Relaxed structures: BaAg2S2

Films of BaAg2S2 were cut with (11-20) or (10-11) faces. Each has the bulk's composition, and bare surfaces. Indices refer to the conventional cell of the ordered crystal (P-3m1). The in-plane lattice was held at the bulk's, and all atoms relaxed.

The (10-11) surface of BaAg2S2 (P-3m1), 13.5 Å film, relaxed in PBE (VASP):
20
Lattice="4.4169 0 0 -2.2084 8.2167 0 0 0 25.9228" pbc="T T F"
S 0 7.111 6.221
Ag 2.208 6.784 6.945
Ba 2.208 1.365 8.031
Ag 0 5.4 8.215
S 2.208 4.388 9.213
S 0 0.71 9.987
Ag 2.208 6.442 10.806
Ba 0 3.506 11.338
Ag 2.208 0.568 11.517
S 0 6.386 12.55
S 2.208 2.528 13.373
Ag 2.208 0.129 14.406
Ba 2.208 5.408 14.585
Ag 0 2.472 15.117
S 2.208 8.203 15.936
S 0 4.526 16.71
Ag 2.208 3.514 17.708
Ba 0 7.549 17.892
Ag 0 2.13 18.978
S 2.208 1.803 19.702
